Relaxed structures: GaS

The amount of C in GaS was varied, by putting it in place of one Ga atom in cells of 32 and 8 atoms. In each cell the atoms and the lattice relaxed.

GaS (P63/mmc), relaxed in SCAN+rVV10 (VASP):
{"group": "P6_3/mmc", "cell": {"a": 3.581, "c": 15.414}, "sites": [["Ga", "4e", 0, 0, 0.1711], ["S", "4f", "1/3", "2/3", 0.1015]]}

GaS (P63/mmc), relaxed in LDA (SIESTA):
{"group": "P6_3/mmc", "cell": {"a": 3.556, "c": 15.039}, "sites": [["Ga", "4e", 0, 0, 0.1696], ["S", "4f", "1/3", "2/3", 0.0965]]}

C substituting for Ga in GaS (P63/mmc), 6.25% C, relaxed in r2SCAN+D3(BJ) (our DFT code):
{"group": "P3m1", "cell": {"a": 7.118, "c": 15.317}, "sites": [["C", "1a", 0, 0, 0.1707], ["Ga", "1a", 0, 0, 0.307], ["Ga", "1a", 0, 0, 0.6713], ["Ga", "1a", 0, 0, 0.8297], ["Ga", "3d", 0.0012, 0.5006, 0.6711], ["Ga", "3d", 0.0012, 0.5006, 0.8303], ["Ga", "3d", 0.5049, 0.0098, 0.1712], ["Ga", "3d", 0.5051, 0.0101, 0.3276], ["S", "1b", "1/3", "2/3", 0.5994], ["S", "1b", "1/3", "2/3", 0.9026], ["S", "1c", "2/3", "1/3", 0.0937], ["S", "1c", "2/3", "1/3", 0.4051], ["S", "3d", 0.1441, 0.2882, 0.1178], ["S", "3d", 0.1606, 0.3213, 0.3876], ["S", "3d", 0.333, 0.1665, 0.8999], ["S", "3d", 0.3332, 0.1666, 0.6013]]}

C substituting for Ga in GaS (P63/mmc), 6.25% C, relaxed in rVV10 (our DFT code):
{"group": "P3m1", "cell": {"a": 7.273, "c": 15.223}, "sites": [["C", "1a", 0, 0, 0.1685], ["Ga", "1a", 0, 0, 0.3079], ["Ga", "1a", 0, 0, 0.6694], ["Ga", "1a", 0, 0, 0.8316], ["Ga", "3d", 0.0014, 0.5007, 0.8322], ["Ga", "3d", 0.0014, 0.5007, 0.6691], ["Ga", "3d", 0.5046, 0.0092, 0.1694], ["Ga", "3d", 0.5046, 0.0092, 0.3297], ["S", "1b", "1/3", "2/3", 0.5957], ["S", "1b", "1/3", "2/3", 0.9065], ["S", "1c", "2/3", "1/3", 0.0908], ["S", "1c", "2/3", "1/3", 0.4082], ["S", "3d", 0.1418, 0.2835, 0.1149], ["S", "3d", 0.1604, 0.3209, 0.3908], ["S", "3d", 0.333, 0.1665, 0.903], ["S", "3d", 0.3331, 0.1665, 0.598]]}

C substituting for Ga in GaS (P63/mmc), 6.25% C, relaxed in LDA (SIESTA):
{"group": "P3m1", "cell": {"a": 7.072, "c": 14.862}, "sites": [["C", "1a", 0, 0, 0.1679], ["Ga", "1a", 0, 0, 0.3065], ["Ga", "1a", 0, 0, 0.6697], ["Ga", "1a", 0, 0, 0.8316], ["Ga", "3d", 0.0016, 0.5008, 0.6695], ["Ga", "3d", 0.0017, 0.5008, 0.8323], ["Ga", "3d", 0.5052, 0.0104, 0.1694], ["Ga", "3d", 0.5053, 0.0106, 0.3295], ["S", "1b", "1/3", "2/3", 0.5931], ["S", "1b", "1/3", "2/3", 0.9095], ["S", "1c", "2/3", "1/3", 0.0871], ["S", "1c", "2/3", "1/3", 0.4114], ["S", "3d", 0.1422, 0.2844, 0.113], ["S", "3d", 0.1597, 0.3194, 0.3927], ["S", "3d", 0.333, 0.1665, 0.9059], ["S", "3d", 0.3331, 0.1666, 0.5955]]}

C substituting for Ga in GaS (P63/mmc), 25% C, relaxed in r2SCAN+D3(BJ) (our DFT code):
8
Lattice="3.5826 0.0275 -0.0592 -1.7674 3.0613 0 -0.2399 -0.1385 14.639" pbc="T T T"
S 0.174 2.162 1.746
C 1.352 2.842 2.545
Ga 1.599 2.985 4.462
S -0.189 1.953 5.547
S 1.663 0.981 8.712
Ga -0.108 -0.042 9.826
Ga -0.065 -0.017 12.261
S 1.742 1.026 13.293

C substituting for Ga in GaS (P63/mmc), 25% C, relaxed in rVV10 (our DFT code):
8
Lattice="3.6597 0.0277 -0.065 -1.8059 3.1279 0 -0.2701 -0.156 14.5379" pbc="T T T"
S 0.196 2.219 1.689
C 1.379 2.903 2.497
Ga 1.62 3.042 4.448
S -0.21 1.985 5.551
S 1.675 0.988 8.595
Ga -0.135 -0.057 9.728
Ga -0.087 -0.029 12.207
S 1.761 1.038 13.252

C substituting for Ga in GaS (P63/mmc), 25% C, relaxed in SCAN+rVV10 (VASP):
8
Lattice="3.5818 0.0244 -0.0603 -1.7698 3.0653 0 -0.2445 -0.1412 14.6255" pbc="T T T"
S 0.196 2.177 1.762
C 1.372 2.856 2.555
Ga 1.616 2.997 4.474
S -0.171 1.966 5.563
S 1.64 0.968 8.682
Ga -0.132 -0.056 9.801
Ga -0.097 -0.035 12.229
S 1.713 1.01 13.268

C substituting for Ga in GaS (P63/mmc), 25% C, relaxed in LDA (SIESTA):
8
Lattice="3.5227 0.0027 -0.0436 -1.759 3.0467 0 -0.1807 -0.1043 14.0627" pbc="T T T"
S 0.126 2.124 1.625
C 1.391 2.855 2.347
Ga 1.611 2.982 4.268
S -0.144 1.969 5.388
S 1.653 0.975 8.292
Ga -0.094 -0.034 9.437
Ga -0.059 -0.014 11.853
S 1.716 1.011 12.938
